Relaxed structures: TeSe2

A uniaxial stress strained TeSe2 along [010]. Positive strain is tensile. Indices refer to the conventional cell of the ordered crystal (C2). On the hexagonal axes of the simpler crystal in which Se and Te aren't told apart, [010] is of the type <11-20>. The atoms and the rest of the lattice relaxed, so that the only stress is the imposed one.

TeSe2 (C2), relaxed in optB86b-vdW (VASP) (doubtful: it relaxed to a cell whose proportions differ from the given one's by over 8%):
{"group": "C2", "cell": {"a": 7.311, "b": 4.126, "c": 5.449, "beta": 91.26}, "sites": [["Se", "4c", 0.1246, 0.6596, 0.6626], ["Te", "2a", 0, 0.245, 0]]}

TeSe2 (C2), -1.6% uniaxial strain along [010], relaxed in HSE06+D3 (VASP):
{"group": "C2", "cell": {"a": 8.069, "b": 4.307, "c": 5.218, "beta": 91.77}, "sites": [["Se", "4c", 0.1089, 0.6453, 0.6593], ["Te", "2a", 0, 0.2736, 0]]}

TeSe2 (C2), -1.6% uniaxial strain along [010], relaxed in rVV10 (our DFT code) (doubtful: it relaxed to a cell whose proportions differ from the given one's by over 8%):
{"group": "C2", "cell": {"a": 7.567, "b": 4.203, "c": 5.485, "beta": 91.55}, "sites": [["Se", "4c", 0.1211, 0.656, 0.6618], ["Te", "2a", 0, 0.252, 0]]}

TeSe2 (C2), -1.6% uniaxial strain along [010], relaxed in r2SCAN+D3(BJ) (our DFT code):
{"group": "C2", "cell": {"a": 7.695, "b": 4.207, "c": 5.341, "beta": 91.53}, "sites": [["Se", "4c", 0.1144, 0.65, 0.6599], ["Te", "2a", 0, 0.264, 0]]}

TeSe2 (C2), -1.6% uniaxial strain along [010], relaxed in optPBE-vdW (VASP) (doubtful: it relaxed to a cell whose proportions differ from the given one's by over 8%):
{"group": "C2", "cell": {"a": 7.746, "b": 4.227, "c": 5.448, "beta": 91.84}, "sites": [["Se", "4c", 0.1173, 0.654, 0.662], ["Te", "2a", 0, 0.2562, 0]]}

TeSe2 (C2), -1.6% uniaxial strain along [010], relaxed in optB86b-vdW (VASP) (doubtful: it relaxed to a cell whose proportions differ from the given one's by over 8%):
{"group": "C2", "cell": {"a": 7.351, "b": 4.061, "c": 5.469, "beta": 91.69}, "sites": [["Se", "4c", 0.1241, 0.662, 0.6626], ["Te", "2a", 0, 0.2402, 0]]}

TeSe2 (C2), -0.8% uniaxial strain along [010], relaxed in HSE06+D3 (VASP):
{"group": "C2", "cell": {"a": 8.05, "b": 4.342, "c": 5.211, "beta": 91.59}, "sites": [["Se", "4c", 0.1089, 0.6444, 0.6592], ["Te", "2a", 0, 0.2753, 0]]}

TeSe2 (C2), -0.8% uniaxial strain along [010], relaxed in rVV10 (our DFT code) (doubtful: it relaxed to a cell whose proportions differ from the given one's by over 8%):
{"group": "C2", "cell": {"a": 7.545, "b": 4.237, "c": 5.475, "beta": 91.32}, "sites": [["Se", "4c", 0.1213, 0.655, 0.6616], ["Te", "2a", 0, 0.2541, 0]]}

TeSe2 (C2), -0.8% uniaxial strain along [010], relaxed in r2SCAN+D3(BJ) (our DFT code):
{"group": "C2", "cell": {"a": 7.67, "b": 4.241, "c": 5.334, "beta": 91.33}, "sites": [["Se", "4c", 0.1147, 0.649, 0.6599], ["Te", "2a", 0, 0.2661, 0]]}

TeSe2 (C2), -0.8% uniaxial strain along [010], relaxed in optPBE-vdW (VASP) (doubtful: it relaxed to a cell whose proportions differ from the given one's by over 8%):
{"group": "C2", "cell": {"a": 7.723, "b": 4.262, "c": 5.44, "beta": 91.65}, "sites": [["Se", "4c", 0.1174, 0.6529, 0.6619], ["Te", "2a", 0, 0.2582, 0]]}

TeSe2 (C2), -0.8% uniaxial strain along [010], relaxed in optB86b-vdW (VASP) (doubtful: it relaxed to a cell whose proportions differ from the given one's by over 8%):
{"group": "C2", "cell": {"a": 7.331, "b": 4.094, "c": 5.458, "beta": 91.46}, "sites": [["Se", "4c", 0.1243, 0.6608, 0.6626], ["Te", "2a", 0, 0.2426, 0]]}

TeSe2 (C2), +0.8% uniaxial strain along [010], relaxed in HSE06+D3 (VASP):
{"group": "C2", "cell": {"a": 8.002, "b": 4.412, "c": 5.202, "beta": 91.24}, "sites": [["Se", "4c", 0.1092, 0.6427, 0.6591], ["Te", "2a", 0, 0.2786, 0]]}

TeSe2 (C2), +0.8% uniaxial strain along [010], relaxed in rVV10 (our DFT code) (doubtful: it relaxed to a cell whose proportions differ from the given one's by over 8%):
{"group": "C2", "cell": {"a": 7.5, "b": 4.305, "c": 5.457, "beta": 90.88}, "sites": [["Se", "4c", 0.1217, 0.6531, 0.6615], ["Te", "2a", 0, 0.258, 0]]}

TeSe2 (C2), +0.8% uniaxial strain along [010], relaxed in r2SCAN+D3(BJ) (our DFT code):
{"group": "C2", "cell": {"a": 7.621, "b": 4.309, "c": 5.321, "beta": 90.92}, "sites": [["Se", "4c", 0.115, 0.6472, 0.6597], ["Te", "2a", 0, 0.2697, 0]]}

TeSe2 (C2), +0.8% uniaxial strain along [010], relaxed in optPBE-vdW (VASP) (doubtful: it relaxed to a cell whose proportions differ from the given one's by over 8%):
{"group": "C2", "cell": {"a": 7.675, "b": 4.33, "c": 5.425, "beta": 91.25}, "sites": [["Se", "4c", 0.1179, 0.6508, 0.6618], ["Te", "2a", 0, 0.2626, 0]]}

TeSe2 (C2), +0.8% uniaxial strain along [010], relaxed in optB86b-vdW (VASP) (doubtful: it relaxed to a cell whose proportions differ from the given one's by over 8%):
{"group": "C2", "cell": {"a": 7.294, "b": 4.16, "c": 5.438, "beta": 91.02}, "sites": [["Se", "4c", 0.1246, 0.6585, 0.6624], ["Te", "2a", 0, 0.2471, 0]]}

TeSe2 (C2), +1.6% uniaxial strain along [010], relaxed in HSE06+D3 (VASP):
{"group": "C2", "cell": {"a": 7.963, "b": 4.447, "c": 5.198, "beta": 91.04}, "sites": [["Se", "4c", 0.1095, 0.6419, 0.659], ["Te", "2a", 0, 0.2803, 0]]}

TeSe2 (C2), +1.6% uniaxial strain along [010], relaxed in rVV10 (our DFT code) (doubtful: it relaxed to a cell whose proportions differ from the given one's by over 8%):
{"group": "C2", "cell": {"a": 7.479, "b": 4.339, "c": 5.447, "beta": 90.67}, "sites": [["Se", "4c", 0.1219, 0.1522, 0.6614], ["Te", "2a", 0, 0.7598, 0]]}

TeSe2 (C2), +1.6% uniaxial strain along [010], relaxed in r2SCAN+D3(BJ) (our DFT code):
{"group": "C2", "cell": {"a": 7.593, "b": 4.343, "c": 5.315, "beta": 90.7}, "sites": [["Se", "4c", 0.1152, 0.6463, 0.6596], ["Te", "2a", 0, 0.2714, 0]]}

TeSe2 (C2), +1.6% uniaxial strain along [010], relaxed in optPBE-vdW (VASP) (doubtful: it relaxed to a cell whose proportions differ from the given one's by over 8%):
{"group": "C2", "cell": {"a": 7.655, "b": 4.365, "c": 5.417, "beta": 91.05}, "sites": [["Se", "4c", 0.118, 0.6499, 0.6616], ["Te", "2a", 0, 0.2644, 0]]}

TeSe2 (C2), +1.6% uniaxial strain along [010], relaxed in optB86b-vdW (VASP) (doubtful: it relaxed to a cell whose proportions differ from the given one's by over 8%):
{"group": "C2", "cell": {"a": 7.276, "b": 4.193, "c": 5.428, "beta": 90.81}, "sites": [["Se", "4c", 0.1248, 0.6574, 0.6623], ["Te", "2a", 0, 0.2493, 0]]}

TeSe2 (C2), +1.6% uniaxial strain along [010], other dimensions held, relaxed in HSE06+D3 (VASP):
{"group": "C2", "cell": {"a": 8.022, "b": 4.447, "c": 5.205, "beta": 91.35}, "sites": [["Se", "4c", 0.1088, 0.6417, 0.6595], ["Te", "2a", 0, 0.2807, 0]]}

TeSe2 (C2), +1.6% uniaxial strain along [010], other dimensions held, relaxed in rVV10 (our DFT code) (doubtful: it relaxed to a cell whose proportions differ from the given one's by over 8%):
{"group": "C2", "cell": {"a": 7.526, "b": 4.339, "c": 5.466, "beta": 91.12}, "sites": [["Se", "4c", 0.1211, 0.6514, 0.6621], ["Te", "2a", 0, 0.2613, 0]]}

TeSe2 (C2), +1.6% uniaxial strain along [010], other dimensions held, relaxed in r2SCAN+D3(BJ) (our DFT code):
{"group": "C2", "cell": {"a": 7.645, "b": 4.343, "c": 5.328, "beta": 91.11}, "sites": [["Se", "4c", 0.1146, 0.6456, 0.6602], ["Te", "2a", 0, 0.2728, 0]]}

TeSe2 (C2), +1.6% uniaxial strain along [010], other dimensions held, relaxed in optPBE-vdW (VASP) (doubtful: it relaxed to a cell whose proportions differ from the given one's by over 8%):
{"group": "C2", "cell": {"a": 7.702, "b": 4.365, "c": 5.432, "beta": 91.47}, "sites": [["Se", "4c", 0.1174, 0.6491, 0.6624], ["Te", "2a", 0, 0.2659, 0]]}

TeSe2 (C2), +1.6% uniaxial strain along [010], other dimensions held, relaxed in optB86b-vdW (VASP) (doubtful: it relaxed to a cell whose proportions differ from the given one's by over 8%):
{"group": "C2", "cell": {"a": 7.312, "b": 4.193, "c": 5.448, "beta": 91.26}, "sites": [["Se", "4c", 0.1242, 0.6564, 0.6631], ["Te", "2a", 0, 0.2512, 0]]}
